Computed properties of LuAl (Pm-3m)

LuAl was modelled from YAl (Pm-3m) by replacing Y by Lu.

How was it computed?
We optimised the atoms and lattice with plane-wave r2SCAN in VASP, keeping the symmetry. For comparison we relaxed it with the hybrid HSE06 (VASP).

Computing times, on virtual CPUs of a shared Intel Xeon server
Method | k-points | One run
r2SCAN (VASP) | 10×10×10 | not given
rSCAN (GPAW) | 10×10×10 | 1.8 min on 2 CPUs
HSEsol (VASP) | 10×10×10 | not given
HSE06 (VASP) | 10×10×10 | not given
One run is the wall time to compute the 2-atom cell from scratch, at fixed geometry with those k-points, plus any analysis of its bands, orbitals and charges, which differs between methods. HSEsol (VASP) takes its exact exchange from every second k-point along each axis. HSE06 (VASP) takes its exact exchange from every second k-point along each axis.

The thermal expansion is from quasi-harmonic theory to first order, for the perfect crystal. Against 74 measured crystals, r2SCAN's mean coefficient was typically 10% off, and one time in ten 30% or more. PBEsol's was no worse, at 9% and 21%. The phonons were computed in supercells, with k-meshes of their own and a smearing of 0.3 eV. The learned potential's expansion is only a rough guide: typically 10% off PBEsol's, and at times a third or more. A metal's electrons add a small part, which the learned potential leaves out. The heat capacity is that of harmonic phonons and any free electrons at the static lattice, with the work of expansion. Against 65 measured crystals, the heat capacity in r2SCAN or PBEsol was typically 1.5% off, and one time in ten 5% or more. HSE06 tends to make a metal's bands too wide and its moments too large, so a GGA is often nearer to measurement.

Where are the atoms?
The crystal is cubic (Pm-3m). Its primitive cell in fractional coordinates:
a, b, c = 3.499, 3.499, 3.499 Å; α, β, γ = 90°, 90°, 90°
Al 0.5 0.5 0.5
Lu 0 0 0

What does the calculation predict?
Property | Method and value
Formation energy (eV/atom) | r2SCAN gives −0.422, HSE06 gives −0.433
Volume per atom (Å³) | r2SCAN gives 21.41, HSE06 gives 21.96
Mean linear thermal expansion coefficient at 300 K (10⁻⁶/K) | r2SCAN gives 12.8
Heat capacity at constant pressure at 300 K (J/(K·mol of atoms)) | r2SCAN gives 24.1

It has no band gap in r2SCAN, and the states at the Fermi level are mainly Lu d. It has none in HSEsol or HSE06 either. GAM in the program VASP disagrees on the formation energy, giving −0.278 eV/atom.

What is known of its stability?
At 0 K, r2SCAN finds no imaginary vibration at the zone centre.